NbZr2TiSi4 (Pm)

NbZr2TiSi4 was derived from HfZr2TiSi4 (Pm; itself made from TiSi by substitution) by replacing Hf by Nb.

Structure relaxed by PBE in the program VASP. Also run on that structure: LAK (VASP). Relaxed separately: the machine-learned potential PET-OMAD-S.

Computing times, on virtual CPUs of a shared server
Method | k-points | One run
PBE (VASP) | 5×9×3 | 2.5 min on 6 CPUs
LAK (VASP) | 5×9×3 | 4.2 min on 6 CPUs
PET-OMAD-S | n/a | under 1 s on 1 CPU
One run is the wall time to compute the 16-atom cell from scratch, at fixed geometry with those k-points, plus any analysis of its bands, orbitals and charges, which differs between methods.

The density of states is a broadened average over interpolated bands, and can be 20% or more from the value at the Fermi level itself.

The crystal is monoclinic (Pm). Its primitive cell in extended XYZ format, in Å:
16
Lattice="-0.0326 0 -6.7966 0 3.7494 0 10.3497 0 -0.0381" pbc="T T T"
Si 4.529 0 -3.74
Si 0.627 1.875 -3.084
Si 1.891 1.875 -6.481
Si 3.391 0 -0.269
Si 9.493 0 -3.669
Si 5.979 1.875 -3.174
Si 6.957 1.875 -6.534
Si 8.4 0 -0.391
Ti 7.076 0 -4.659
Ti 8.362 1.875 -2.223
Zr 1.927 0 -4.557
Zr 3.273 1.875 -2.226
Zr 0.644 0 -1.16
Zr 9.612 1.875 -5.64
Nb 4.544 1.875 -5.592
Nb 5.833 0 -1.28

Property | Method and value
Formation energy (eV/atom) | PBE gives −0.792, PET-OMAD-S gives −0.888
Volume per atom (Å³) | PBE gives 16.48, PET-OMAD-S gives 16.05
Bulk modulus (GPa) | PET-OMAD-S gives 148
Density of states within 0.4 eV of E_F (states/eV per atom) | PBE gives 0.44, LAK gives 0.39

It has no band gap in PBE, and the states at the Fermi level are mainly Ti d, Zr d and Nb d.

At 0 K, PET-OMAD-S finds a vibration that is very soft or unstable.